Relaxed structures: FeAs2

The amount of P in FeAs2 was varied, by putting it in place of one As atom in cells of 24, 12 and 6 atoms. In each cell the atoms and the lattice relaxed.

P substituting for As in FeAs2 (Pnnm), 6.25% P, relaxed in PBE (Quantum ESPRESSO):
24
Lattice="-5.2935 -5.7658 0.0097 5.2935 -5.7658 -0.0097 5.2826 0 5.9693" pbc="T T T"
As 1.758 -10.09 0.769
As 1.69 -7.196 0.827
As 1.696 -4.324 0.848
As 1.69 -1.452 0.827
As 4.334 -8.652 2.148
As -0.96 -5.762 2.158
As 4.348 -5.764 2.152
As 4.348 -2.884 2.152
Fe 2.64 -10.09 2.978
Fe 2.639 -7.204 2.987
Fe 2.639 -1.444 2.987
Fe 2.675 -4.324 3.051
As 0.935 -8.655 3.814
As 0.946 -5.765 3.827
As 6.228 -5.76 3.805
As 0.946 -2.883 3.827
As 3.58 -10.09 5.146
As 3.577 -7.197 5.139
P 3.62 -4.324 5.143
As 3.577 -1.452 5.139
Fe 5.287 -8.645 5.969
Fe -0.007 -5.769 5.978
Fe 5.239 -5.729 5.953
Fe 5.239 -2.919 5.953

P substituting for As in FeAs2 (Pnnm), 12.5% P, relaxed in PBE (Quantum ESPRESSO):
12
Lattice="0 -5.7458 0 -0.0209 0 5.9596 -5.2715 -2.8729 0.0186" pbc="T T T"
As -3.53 -7.182 0.795
As -3.592 -4.309 0.847
As -0.952 -5.74 2.154
As -0.952 -2.879 2.154
Fe -2.657 -4.309 2.998
Fe -2.607 -1.436 3.047
As -4.343 -5.753 3.827
As -4.343 -2.866 3.827
As -1.731 -4.309 5.136
P -1.676 -1.436 5.14
Fe -0.06 -2.851 5.943
Fe -0.06 -0.022 5.943

P substituting for As in FeAs2 (Pnnm), 25% P, relaxed in PBE (Quantum ESPRESSO):
6
Lattice="0 2.8532 0 5.2294 0 -0.0384 0.0432 0 -5.9158" pbc="T T T"
As 1.759 1.427 -5.146
As 4.32 0 -3.813
Fe 2.664 1.427 -2.912
As 0.951 0 -2.134
P 3.567 1.427 -0.849
Fe 5.151 0 -0.07
